Relaxed structures: VWS4

One point defect at a time was put into VWS4: W vacancy; S-on-W antisite. The perfect cell has 24 atoms. Its lattice was held, and the atoms relaxed.

A neutral W vacancy in VWS4 (P-6m2), 24-atom cell, spin-polarized, relaxed in PBE+D3(BJ) (VASP):
{"group": "P-6m2", "cell": {"a": 6.293, "c": 11.843}, "sites": [["S", "2g", 0, 0, 0.1296], ["S", "2h", "1/3", "2/3", 0.3753], ["S", "6n", 0.3332, 0.1666, 0.375], ["S", "6n", 0.5011, 0.0022, 0.1322], ["V", "1b", 0, 0, 0.5], ["V", "3k", 0.5001, 0.0002, 0.5], ["W", "3j", 0.3453, 0.1727, 0]]}

A neutral S-on-W antisite in VWS4 (P-6m2), 24-atom cell, spin-polarized, relaxed in PBE+D3(BJ) (VASP):
{"group": "Amm2", "cell": {"a": 11.843, "b": 6.293, "c": 10.899}, "sites": [["S", "2b", 0.5, 0, 0.4383], ["S", "4c", 0.1247, 0, 0.5046], ["S", "4c", 0.1249, 0, 0.0041], ["S", "4c", 0.3674, 0, 0.1732], ["S", "4c", 0.3679, 0, 0.6744], ["S", "8f", 0.125, 0.2498, 0.2543], ["S", "8f", 0.3662, 0.2426, 0.9238], ["V", "2a", 0, 0, 0.1711], ["V", "2a", 0, 0, 0.6711], ["V", "4d", 0, 0.2495, 0.4207], ["W", "2b", 0.5, 0, 0.0077], ["W", "4e", 0.5, 0.2406, 0.7555]]}
